Relaxed structures: Si3CGe2

Films of Si3CGe2 with (100) faces were cut to different thicknesses. Each has the bulk's composition, and bare surfaces. Indices refer to the conventional cell of the ordered crystal (Imm2). The in-plane lattice was held at the bulk's, and all atoms relaxed.

The (100) surface of Si3CGe2 (Imm2), 9.0 Å film, relaxed in PBEsol (GPAW):
30
Lattice="5.1656 0 0 0 10.9402 0 0 0 20.1975" pbc="T T F"
Ge 3.96 3.694 6.041
Ge 3.96 7.246 6.041
C 3.714 0 6.941
Si 3.01 1.653 6.974
Si 3.01 9.288 6.974
Si 2.671 5.47 7.106
Si 0.032 3.979 8.169
Si 0.032 6.961 8.169
Ge 1.094 1.856 8.292
Ge 1.094 9.084 8.292
Si 4.781 0 8.441
C 1.224 5.47 8.377
C 3.785 0 10.099
Si 2.749 1.611 10.099
Ge 3.815 3.759 10.099
Si 2.118 5.47 10.099
Ge 3.815 7.181 10.099
Si 2.749 9.329 10.099
Si 4.781 0 11.756
C 1.224 5.47 11.821
Ge 1.094 1.856 11.905
Ge 1.094 9.084 11.905
Si 0.032 3.979 12.028
Si 0.032 6.961 12.028
Si 2.671 5.47 13.092
Si 3.01 1.653 13.223
Si 3.01 9.288 13.223
C 3.714 0 13.256
Ge 3.96 3.694 14.156
Ge 3.96 7.246 14.156
